Relaxed structures: InGa2Al3As6

In InGa2Al3As6, one As atom in 24 (site 2 of 4) was replaced by Si, P or Se. All runs used one cell of 48 atoms, in which the atoms and the lattice relaxed.

InGa2Al3As6 (R3), relaxed in SG4 (VASP):
{"group": "R3", "cell": {"a": 6.998, "c": 19.909}, "sites": [["Al", "9b", 0.005, 0.3379, 0.6665], ["As", "3a", 0, 0, 0.2943], ["As", "3a", 0, 0, 0.6309], ["As", "3a", 0, 0, 0.9555], ["As", "9b", 0.0202, 0.3371, 0.79], ["Ga", "3a", 0, 0, 0.1701], ["Ga", "3a", 0, 0, 0.8316], ["In", "3a", 0, 0, 0.4999]]}

Si substituting for As (site 2 of 4) in InGa2Al3As6 (R3), 1 in 24, relaxed in r2SCAN (our DFT code):
{"group": "R3", "cell": {"a": 14.032, "c": 19.999}, "sites": [["Al", "9b", 0.0002, 0.3358, 0.0004], ["Al", "9b", 0.0023, 0.8356, 0.3343], ["Al", "9b", 0.1647, 0.164, 0.0004], ["Al", "9b", 0.1664, 0.6682, 0.3336], ["As", "3a", 0, 0, 0.0442], ["As", "3a", 0, 0, 0.7066], ["As", "9b", 0, 0.4996, 0.3693], ["As", "9b", 0.0007, 0.5008, 0.706], ["As", "9b", 0.0101, 0.3419, 0.2101], ["As", "9b", 0.0102, 0.8411, 0.2102], ["As", "9b", 0.1597, 0.6682, 0.2105], ["As", "9b", 0.1653, 0.157, 0.877], ["As", "9b", 0.1665, 0.8324, 0.3772], ["Ga", "3a", 0, 0, 0.1681], ["Ga", "3a", 0, 0, 0.8306], ["Ga", "9b", 0.0007, 0.5008, 0.1677], ["Ga", "9b", 0.1666, 0.8325, 0.1634], ["In", "3a", 0, 0, 0.4942], ["In", "9b", 0.1668, 0.3337, 0.8333], ["Si", "3a", 0, 0, 0.3676]]}

Si substituting for As (site 2 of 4) in InGa2Al3As6 (R3), 1 in 24, relaxed in PBEsol (our DFT code):
{"group": "R3", "cell": {"a": 14.01, "c": 19.952}, "sites": [["Al", "9b", 0.0004, 0.3362, 0.0005], ["Al", "9b", 0.0023, 0.8355, 0.3344], ["Al", "9b", 0.1644, 0.1638, 0.0005], ["Al", "9b", 0.1665, 0.6683, 0.3337], ["As", "3a", 0, 0, 0.0447], ["As", "3a", 0, 0, 0.7065], ["As", "9b", 0.0001, 0.4995, 0.3693], ["As", "9b", 0.0007, 0.5008, 0.7059], ["As", "9b", 0.0102, 0.3417, 0.21], ["As", "9b", 0.0102, 0.8409, 0.2102], ["As", "9b", 0.1602, 0.6684, 0.2104], ["As", "9b", 0.1652, 0.157, 0.8768], ["As", "9b", 0.1664, 0.8323, 0.3776], ["Ga", "3a", 0, 0, 0.1686], ["Ga", "3a", 0, 0, 0.8303], ["Ga", "9b", 0.0008, 0.5009, 0.168], ["Ga", "9b", 0.1665, 0.8325, 0.1631], ["In", "3a", 0, 0, 0.4939], ["In", "9b", 0.1668, 0.3337, 0.8333], ["Si", "3a", 0, 0, 0.3673]]}

Si substituting for As (site 2 of 4) in InGa2Al3As6 (R3), 1 in 24, relaxed in SG4 (VASP):
{"group": "R3", "cell": {"a": 13.989, "c": 19.916}, "sites": [["Al", "9b", 0.0005, 0.3365, 0.0004], ["Al", "9b", 0.0025, 0.8355, 0.3344], ["Al", "9b", 0.1642, 0.1636, 0.0005], ["Al", "9b", 0.1665, 0.6685, 0.3337], ["As", "3a", 0, 0, 0.0451], ["As", "3a", 0, 0, 0.7063], ["As", "9b", 0.0001, 0.4995, 0.3692], ["As", "9b", 0.0006, 0.5009, 0.7056], ["As", "9b", 0.0105, 0.3419, 0.21], ["As", "9b", 0.0105, 0.8409, 0.2103], ["As", "9b", 0.1603, 0.6687, 0.2104], ["As", "9b", 0.1651, 0.1567, 0.8769], ["As", "9b", 0.1663, 0.8323, 0.3778], ["Ga", "3a", 0, 0, 0.1691], ["Ga", "3a", 0, 0, 0.8301], ["Ga", "9b", 0.001, 0.5011, 0.1683], ["Ga", "9b", 0.1666, 0.8325, 0.1628], ["In", "3a", 0, 0, 0.4936], ["In", "9b", 0.1667, 0.3336, 0.8334], ["Si", "3a", 0, 0, 0.3669]]}

Si substituting for As (site 2 of 4) in InGa2Al3As6 (R3), 1 in 24, relaxed in LDA (CP2K):
{"group": "R3", "cell": {"a": 13.908, "c": 19.814}, "sites": [["Al", "9b", 0.0004, 0.3361, 0.0005], ["Al", "9b", 0.0023, 0.8358, 0.3345], ["Al", "9b", 0.1645, 0.1639, 0.0005], ["Al", "9b", 0.1665, 0.6683, 0.3338], ["As", "3a", 0, 0, 0.0444], ["As", "3a", 0, 0, 0.7063], ["As", "9b", 0, 0.4995, 0.3692], ["As", "9b", 0.0005, 0.5008, 0.7057], ["As", "9b", 0.0102, 0.3418, 0.2101], ["As", "9b", 0.0103, 0.841, 0.2104], ["As", "9b", 0.1601, 0.6684, 0.2105], ["As", "9b", 0.1653, 0.157, 0.877], ["As", "9b", 0.1663, 0.8323, 0.3773], ["Ga", "3a", 0, 0, 0.1683], ["Ga", "3a", 0, 0, 0.8303], ["Ga", "9b", 0.0008, 0.5009, 0.1678], ["Ga", "9b", 0.1665, 0.8325, 0.163], ["In", "3a", 0, 0, 0.4941], ["In", "9b", 0.1668, 0.3337, 0.8333], ["Si", "3a", 0, 0, 0.3675]]}

P substituting for As (site 2 of 4) in InGa2Al3As6 (R3), 1 in 24, relaxed in r2SCAN (our DFT code):
{"group": "R3", "cell": {"a": 14.011, "c": 19.962}, "sites": [["Al", "9b", 0.0002, 0.8349, 0], ["Al", "9b", 0.0021, 0.3338, 0.3337], ["Al", "9b", 0.0022, 0.838, 0.3343], ["Al", "9b", 0.1664, 0.6691, 0.3331], ["As", "3a", 0, 0, 0.0434], ["As", "3a", 0, 0, 0.7061], ["As", "9b", 0.0001, 0.5004, 0.3693], ["As", "9b", 0.0014, 0.5007, 0.0437], ["As", "9b", 0.0096, 0.3417, 0.2102], ["As", "9b", 0.0099, 0.8424, 0.2106], ["As", "9b", 0.1591, 0.6682, 0.2095], ["As", "9b", 0.1653, 0.157, 0.8767], ["As", "9b", 0.1673, 0.8326, 0.0397], ["Ga", "3a", 0, 0, 0.1672], ["Ga", "3a", 0, 0, 0.8305], ["Ga", "9b", 0, 0.5, 0.1676], ["Ga", "9b", 0.0003, 0.5, 0.8309], ["In", "3a", 0, 0, 0.4972], ["In", "9b", 0.1667, 0.833, 0.8335], ["P", "3a", 0, 0, 0.3692]]}

P substituting for As (site 2 of 4) in InGa2Al3As6 (R3), 1 in 24, relaxed in PBEsol (our DFT code):
{"group": "R3", "cell": {"a": 13.991, "c": 19.918}, "sites": [["Al", "9b", 0.0004, 0.835, 0.0001], ["Al", "9b", 0.0021, 0.3337, 0.3337], ["Al", "9b", 0.0022, 0.8381, 0.3344], ["Al", "9b", 0.1665, 0.6693, 0.3331], ["As", "3a", 0, 0, 0.0437], ["As", "3a", 0, 0, 0.7059], ["As", "9b", 0.0001, 0.5005, 0.3693], ["As", "9b", 0.0015, 0.5008, 0.0439], ["As", "9b", 0.0097, 0.3416, 0.2101], ["As", "9b", 0.0099, 0.8422, 0.2106], ["As", "9b", 0.1593, 0.6683, 0.2093], ["As", "9b", 0.1651, 0.157, 0.8765], ["As", "9b", 0.1673, 0.8325, 0.0396], ["Ga", "3a", 0, 0, 0.1674], ["Ga", "3a", 0, 0, 0.8302], ["Ga", "9b", 0, 0.5, 0.1678], ["Ga", "9b", 0.0003, 0.5001, 0.8306], ["In", "3a", 0, 0, 0.4971], ["In", "9b", 0.1667, 0.833, 0.8336], ["P", "3a", 0, 0, 0.3693]]}

P substituting for As (site 2 of 4) in InGa2Al3As6 (R3), 1 in 24, relaxed in SG4 (VASP):
{"group": "R3", "cell": {"a": 13.973, "c": 19.882}, "sites": [["Al", "9b", 0.0005, 0.8352, 0], ["Al", "9b", 0.0023, 0.3336, 0.3338], ["Al", "9b", 0.0023, 0.8384, 0.3345], ["Al", "9b", 0.1665, 0.6696, 0.3331], ["As", "3a", 0, 0, 0.0439], ["As", "3a", 0, 0, 0.7057], ["As", "9b", 0.0001, 0.5005, 0.3692], ["As", "9b", 0.0016, 0.5009, 0.0442], ["As", "9b", 0.0099, 0.3417, 0.2102], ["As", "9b", 0.0101, 0.8424, 0.2106], ["As", "9b", 0.1592, 0.6685, 0.2093], ["As", "9b", 0.1649, 0.1567, 0.8765], ["As", "9b", 0.1674, 0.8324, 0.0394], ["Ga", "3a", 0, 0, 0.1676], ["Ga", "3a", 0, 0, 0.8299], ["Ga", "9b", 0.0004, 0.5001, 0.8303], ["Ga", "9b", 0.1666, 0.8333, 0.5014], ["In", "3a", 0, 0, 0.4971], ["In", "9b", 0.1668, 0.833, 0.8336], ["P", "3a", 0, 0, 0.3692]]}

P substituting for As (site 2 of 4) in InGa2Al3As6 (R3), 1 in 24, relaxed in LDA (CP2K):
{"group": "R3", "cell": {"a": 13.891, "c": 19.779}, "sites": [["Al", "9b", 0.0003, 0.835, 0.0001], ["Al", "9b", 0.0021, 0.3337, 0.3338], ["Al", "9b", 0.0022, 0.8381, 0.3345], ["Al", "9b", 0.1665, 0.6693, 0.3332], ["As", "3a", 0, 0, 0.0434], ["As", "3a", 0, 0, 0.7058], ["As", "9b", 0.0001, 0.5005, 0.3692], ["As", "9b", 0.0015, 0.5008, 0.0437], ["As", "9b", 0.0097, 0.3416, 0.2103], ["As", "9b", 0.0099, 0.8423, 0.2107], ["As", "9b", 0.1592, 0.6683, 0.2095], ["As", "9b", 0.1651, 0.157, 0.8767], ["As", "9b", 0.1673, 0.8326, 0.0395], ["Ga", "3a", 0, 0, 0.1672], ["Ga", "3a", 0, 0, 0.8301], ["Ga", "9b", 0, 0.5001, 0.1677], ["Ga", "9b", 0.0004, 0.5, 0.8306], ["In", "3a", 0, 0, 0.4972], ["In", "9b", 0.1667, 0.833, 0.8336], ["P", "3a", 0, 0, 0.3693]]}

Se substituting for As (site 2 of 4) in InGa2Al3As6 (R3), 1 in 24, relaxed in r2SCAN (our DFT code):
{"group": "R3", "cell": {"a": 14.064, "c": 20.023}, "sites": [["Al", "9b", 0.0021, 0.8284, 0.332], ["Al", "9b", 0.0021, 0.3343, 0.3328], ["Al", "9b", 0.1648, 0.1644, 0.9996], ["Al", "9b", 0.1658, 0.6684, 0.3332], ["As", "3a", 0, 0, 0.0436], ["As", "3a", 0, 0, 0.7054], ["As", "9b", 0.0001, 0.4994, 0.7064], ["As", "9b", 0.0002, 0.4994, 0.0439], ["As", "9b", 0.0093, 0.3415, 0.21], ["As", "9b", 0.0094, 0.8417, 0.2101], ["As", "9b", 0.1558, 0.6682, 0.2098], ["As", "9b", 0.1649, 0.1569, 0.8766], ["As", "9b", 0.1665, 0.8329, 0.7025], ["Ga", "3a", 0, 0, 0.1676], ["Ga", "3a", 0, 0, 0.8304], ["Ga", "9b", 0.0008, 0.4995, 0.8309], ["Ga", "9b", 0.167, 0.3346, 0.5013], ["In", "3a", 0, 0, 0.5085], ["In", "9b", 0.0004, 0.5003, 0.4999], ["Se", "3a", 0, 0, 0.3698]]}

Se substituting for As (site 2 of 4) in InGa2Al3As6 (R3), 1 in 24, relaxed in PBEsol (our DFT code):
{"group": "R3", "cell": {"a": 14.05, "c": 19.975}, "sites": [["Al", "9b", 0.0022, 0.3343, 0.3329], ["Al", "9b", 0.0022, 0.8288, 0.3323], ["Al", "9b", 0.1646, 0.1644, 0.9997], ["Al", "9b", 0.166, 0.6687, 0.3333], ["As", "3a", 0, 0, 0.0438], ["As", "3a", 0, 0, 0.7053], ["As", "9b", 0.0001, 0.4994, 0.7064], ["As", "9b", 0.0002, 0.4992, 0.0442], ["As", "9b", 0.0092, 0.3412, 0.2099], ["As", "9b", 0.0093, 0.8417, 0.2098], ["As", "9b", 0.1559, 0.6683, 0.2096], ["As", "9b", 0.1647, 0.1569, 0.8764], ["As", "9b", 0.1663, 0.8328, 0.7025], ["Ga", "3a", 0, 0, 0.1677], ["Ga", "3a", 0, 0, 0.83], ["Ga", "9b", 0.0009, 0.4995, 0.8306], ["Ga", "9b", 0.1669, 0.3346, 0.5015], ["In", "3a", 0, 0, 0.5083], ["In", "9b", 0.0004, 0.5003, 0.4999], ["Se", "3a", 0, 0, 0.3701]]}

Se substituting for As (site 2 of 4) in InGa2Al3As6 (R3), 1 in 24, relaxed in SG4 (VASP):
{"group": "R3", "cell": {"a": 14.028, "c": 19.937}, "sites": [["Al", "9b", 0.0023, 0.3343, 0.333], ["Al", "9b", 0.0023, 0.829, 0.3324], ["Al", "9b", 0.1644, 0.1643, 0.9996], ["Al", "9b", 0.1659, 0.669, 0.3331], ["As", "3a", 0, 0, 0.044], ["As", "3a", 0, 0, 0.7048], ["As", "9b", 0.0002, 0.4993, 0.7061], ["As", "9b", 0.0002, 0.4992, 0.0445], ["As", "9b", 0.0095, 0.3413, 0.2099], ["As", "9b", 0.0096, 0.8419, 0.2099], ["As", "9b", 0.1555, 0.6684, 0.2095], ["As", "9b", 0.1643, 0.1566, 0.8764], ["As", "9b", 0.1663, 0.8327, 0.7023], ["Ga", "3a", 0, 0, 0.1678], ["Ga", "3a", 0, 0, 0.8295], ["Ga", "9b", 0.001, 0.4996, 0.8303], ["Ga", "9b", 0.167, 0.3349, 0.5018], ["In", "3a", 0, 0, 0.5089], ["In", "9b", 0.0002, 0.5003, 0.5], ["Se", "3a", 0, 0, 0.3702]]}

Se substituting for As (site 2 of 4) in InGa2Al3As6 (R3), 1 in 24, relaxed in LDA (CP2K):
{"group": "R3", "cell": {"a": 13.95, "c": 19.837}, "sites": [["Al", "9b", 0.0022, 0.8287, 0.3323], ["Al", "9b", 0.0022, 0.3343, 0.333], ["Al", "9b", 0.1646, 0.1644, 0.9998], ["Al", "9b", 0.166, 0.6687, 0.3333], ["As", "3a", 0, 0, 0.0436], ["As", "3a", 0, 0, 0.7051], ["As", "9b", 0.0001, 0.4992, 0.044], ["As", "9b", 0.0002, 0.4994, 0.7063], ["As", "9b", 0.0092, 0.3413, 0.21], ["As", "9b", 0.0094, 0.8417, 0.21], ["As", "9b", 0.1558, 0.6683, 0.2098], ["As", "9b", 0.1647, 0.1568, 0.8766], ["As", "9b", 0.1663, 0.8328, 0.7023], ["Ga", "3a", 0, 0, 0.1676], ["Ga", "3a", 0, 0, 0.8299], ["Ga", "9b", 0.0009, 0.4995, 0.8306], ["Ga", "9b", 0.167, 0.3346, 0.5014], ["In", "3a", 0, 0, 0.5081], ["In", "9b", 0.0004, 0.5003, 0.4999], ["Se", "3a", 0, 0, 0.3701]]}
